Relaxed structures: SnGeTe3

In SnGeTe3, a fraction x of the Sn atoms was replaced by Pb. Every composition used one cell of 10 atoms with 2 of these sites, and the atoms and the lattice relaxed.

SnGeTe3 (P-31m), relaxed in optB86b-vdW (VASP):
{"group": "P-31m", "cell": {"a": 7.2, "c": 7.036}, "sites": [["Ge", "2e", 0, 0, 0.1758], ["Sn", "2c", "1/3", "2/3", 0], ["Te", "6k", 0, 0.3474, 0.2895]]}

SnGeTe3 (P-31m), relaxed in vdW-DF3-opt2 (Quantum ESPRESSO):
{"group": "P-31m", "cell": {"a": 7.19, "c": 7.026}, "sites": [["Ge", "2e", 0, 0, 0.1737], ["Sn", "2c", "1/3", "2/3", 0], ["Te", "6k", 0, 0.3444, 0.2873]]}

SnPbGe2Te6 (P312), relaxed in rVV10 (our DFT code):
{"group": "P312", "cell": {"a": 7.386, "c": 7.127}, "sites": [["Ge", "2g", 0, 0, 0.1758], ["Pb", "1c", "1/3", "2/3", 0], ["Sn", "1e", "2/3", "1/3", 0], ["Te", "6l", 0.3465, 0.0119, 0.2907]]}

SnPbGe2Te6 (P312), relaxed in optB86b-vdW (VASP):
{"group": "P312", "cell": {"a": 7.256, "c": 7.089}, "sites": [["Ge", "2g", 0, 0, 0.1753], ["Pb", "1c", "1/3", "2/3", 0], ["Sn", "1e", "2/3", "1/3", 0], ["Te", "6l", 0.3509, 0.014, 0.2897]]}

SnPbGe2Te6 (P312), relaxed in vdW-DF3-opt2 (Quantum ESPRESSO):
{"group": "P312", "cell": {"a": 7.244, "c": 7.085}, "sites": [["Ge", "2g", 0, 0, 0.1731], ["Pb", "1c", "1/3", "2/3", 0], ["Sn", "1e", "2/3", "1/3", 0], ["Te", "6l", 0.3481, 0.014, 0.287]]}

SnPbGe2Te6 (P312), relaxed in LDA (CP2K):
{"group": "P312", "cell": {"a": 7.138, "c": 6.939}, "sites": [["Ge", "2g", 0, 0, 0.1733], ["Pb", "1c", "1/3", "2/3", 0], ["Sn", "1e", "2/3", "1/3", 0], ["Te", "6l", 0.3486, 0.011, 0.289]]}

PbGeTe3 (P-31m), unstable to distortion according to a learned potential, relaxed in r2SCAN+rVV10 (our DFT code):
{"group": "P-31m", "cell": {"a": 7.29, "c": 7.096}, "sites": [["Ge", "2e", 0, 0, 0.1732], ["Pb", "2c", "1/3", "2/3", 0], ["Te", "6k", 0, 0.3355, 0.2908]]}

PbGeTe3 (P-31m), unstable to distortion according to a learned potential, relaxed in rVV10 (our DFT code):
{"group": "P-31m", "cell": {"a": 7.459, "c": 7.06}, "sites": [["Ge", "2e", 0, 0, 0.1783], ["Pb", "2c", "1/3", "2/3", 0], ["Te", "6k", 0, 0.3362, 0.2994]]}

PbGeTe3 (P-31m), unstable to distortion according to a learned potential, relaxed in optB86b-vdW (VASP):
{"group": "P-31m", "cell": {"a": 7.325, "c": 6.992}, "sites": [["Ge", "2e", 0, 0, 0.1788], ["Pb", "2c", "1/3", "2/3", 0], ["Te", "6k", 0, 0.3394, 0.301]]}

PbGeTe3 (P-31m), unstable to distortion according to a learned potential, relaxed in vdW-DF3-opt2 (Quantum ESPRESSO):
{"group": "P-31m", "cell": {"a": 7.312, "c": 6.983}, "sites": [["Ge", "2e", 0, 0, 0.1766], ["Pb", "2c", "1/3", "2/3", 0], ["Te", "6k", 0, 0.3368, 0.2977]]}

PbGeTe3 (P-31m), unstable to distortion according to a learned potential, relaxed in LDA (CP2K):
{"group": "P-31m", "cell": {"a": 7.195, "c": 6.852}, "sites": [["Ge", "2e", 0, 0, 0.1763], ["Pb", "2c", "1/3", "2/3", 0], ["Te", "6k", 0, 0.3393, 0.298]]}
